Relaxed structures: Cs2Ge2Br3I3

Biaxial strain was applied to Cs2Ge2Br3I3 in the (001) plane. Positive strain is tensile. Indices refer to the conventional cell of the ordered crystal (Cm). The atoms and the rest of the lattice relaxed, so that the only stress is the imposed one.

Cs2Ge2Br3I3 (Cm), -1.2% biaxial strain in the (001) plane, relaxed in PBEsol (VASP):
{"group": "Cm", "cell": {"a": 8.035, "b": 7.986, "c": 11.452, "beta": 90.52}, "sites": [["Br", "2a", 0.0114, 0.5, 0.9953], ["Br", "4b", 0.2626, 0.2385, 0.2394], ["Cs", "2a", 0.0021, 0, 0.008], ["Cs", "2a", 0.0045, 0, 0.487], ["Ge", "2a", 0.0016, 0.5, 0.7695], ["Ge", "2a", 0.478, 0, 0.248], ["I", "2a", 0.0061, 0.5, 0.4918], ["I", "4b", 0.2536, 0.2501, 0.7517]]}

Cs2Ge2Br3I3 (Cm), -2.4% biaxial strain in the (001) plane, relaxed in PBEsol (VASP):
{"group": "Cm", "cell": {"a": 7.937, "b": 7.889, "c": 11.503, "beta": 90.46}, "sites": [["Br", "2a", 0.0096, 0.5, 0.9956], ["Br", "4b", 0.2619, 0.2419, 0.2395], ["Cs", "2a", 0.0034, 0, 0.0086], ["Cs", "2a", 0.0041, 0, 0.4858], ["Ge", "2a", 0.0017, 0.5, 0.7709], ["Ge", "2a", 0.4825, 0, 0.249], ["I", "2a", 0.0049, 0.5, 0.4914], ["I", "4b", 0.253, 0.2502, 0.7509]]}

Cs2Ge2Br3I3 (Cm), -3.6% biaxial strain in the (001) plane, relaxed in PBEsol (VASP) (doubtful):
{"group": "Cm", "cell": {"a": 7.839, "b": 7.792, "c": 11.549, "beta": 90.33}, "sites": [["Br", "2a", 0.0075, 0.5, 0.9961], ["Br", "4b", 0.26, 0.2453, 0.2397], ["Cs", "2a", 0.0036, 0, 0.4841], ["Cs", "2a", 0.0042, 0, 0.009], ["Ge", "2a", 0.0027, 0.5, 0.7722], ["Ge", "2a", 0.488, 0, 0.25], ["I", "2a", 0.004, 0.5, 0.4914], ["I", "4b", 0.253, 0.2501, 0.7499]]}

Cs2Ge2Br3I3 (Cm), -3.6% biaxial strain in the (001) plane, other dimensions held, relaxed in PBEsol (VASP) (doubtful):
{"group": "Cm", "cell": {"a": 7.839, "b": 7.792, "c": 11.415, "beta": 90.7}, "sites": [["Br", "2a", 0.0084, 0.5, 0.9972], ["Br", "4b", 0.2595, 0.2456, 0.2396], ["Cs", "2a", 0.0039, 0, 0.4839], ["Cs", "2a", 0.004, 0, 0.0088], ["Ge", "2a", 0.0023, 0.5, 0.77], ["Ge", "2a", 0.4878, 0, 0.2485], ["I", "2a", 0.0047, 0.5, 0.493], ["I", "4b", 0.253, 0.2501, 0.7507]]}
